Relaxed structures: Li2CdZnP2

Biaxial strain was applied to Li2CdZnP2 in the (0001) plane. Positive strain is tensile. Indices refer to the conventional cell of the ordered crystal (R3m). On the cubic axes of the simpler crystal in which Zn and Cd aren't told apart, (0001) is of the type {111}. The atoms and the rest of the lattice relaxed, so that the only stress is the imposed one.

Li2CdZnP2 (R3m), relaxed in PBEsol (VASP):
{"group": "R3m", "cell": {"a": 4.144, "c": 20.356}, "sites": [["Cd", "3a", 0, 0, 0.6245], ["Li", "3a", 0, 0, 0.3754], ["Li", "3a", 0, 0, 0.8736], ["P", "3a", 0, 0, 0.0053], ["P", "3a", 0, 0, 0.4963], ["Zn", "3a", 0, 0, 0.1249]]}

Li2CdZnP2 (R3m), -2% biaxial strain in the (0001) plane, relaxed in PBEsol (VASP):
{"group": "R3m", "cell": {"a": 4.061, "c": 20.555}, "sites": [["Cd", "3a", 0, 0, 0.3767], ["Li", "3a", 0, 0, 0.1259], ["Li", "3a", 0, 0, 0.6237], ["P", "3a", 0, 0, 0.5038], ["P", "3a", 0, 0, 0.9943], ["Zn", "3a", 0, 0, 0.8755]]}

Li2CdZnP2 (R3m), -1% biaxial strain in the (0001) plane, relaxed in PBEsol (VASP):
{"group": "R3m", "cell": {"a": 4.103, "c": 20.454}, "sites": [["Cd", "3a", 0, 0, 0.6239], ["Li", "3a", 0, 0, 0.3759], ["Li", "3a", 0, 0, 0.8738], ["P", "3a", 0, 0, 0.0055], ["P", "3a", 0, 0, 0.4962], ["Zn", "3a", 0, 0, 0.1247]]}

Li2CdZnP2 (R3m), +1% biaxial strain in the (0001) plane, relaxed in PBEsol (VASP):
{"group": "R3m", "cell": {"a": 4.186, "c": 20.261}, "sites": [["Cd", "3a", 0, 0, 0.6251], ["Li", "3a", 0, 0, 0.3751], ["Li", "3a", 0, 0, 0.8733], ["P", "3a", 0, 0, 0.0051], ["P", "3a", 0, 0, 0.4964], ["Zn", "3a", 0, 0, 0.1251]]}

Li2CdZnP2 (R3m), +2% biaxial strain in the (0001) plane, relaxed in PBEsol (VASP):
{"group": "R3m", "cell": {"a": 4.227, "c": 20.17}, "sites": [["Cd", "3a", 0, 0, 0.6257], ["Li", "3a", 0, 0, 0.3747], ["Li", "3a", 0, 0, 0.873], ["P", "3a", 0, 0, 0.005], ["P", "3a", 0, 0, 0.4965], ["Zn", "3a", 0, 0, 0.1252]]}

Li2CdZnP2 (R3m), +2% biaxial strain in the (0001) plane, other dimensions held, relaxed in PBEsol (VASP):
{"group": "R3m", "cell": {"a": 4.227, "c": 20.356}, "sites": [["Cd", "3a", 0, 0, 0.6254], ["Li", "3a", 0, 0, 0.3751], ["Li", "3a", 0, 0, 0.873], ["P", "3a", 0, 0, 0.005], ["P", "3a", 0, 0, 0.4965], ["Zn", "3a", 0, 0, 0.1249]]}
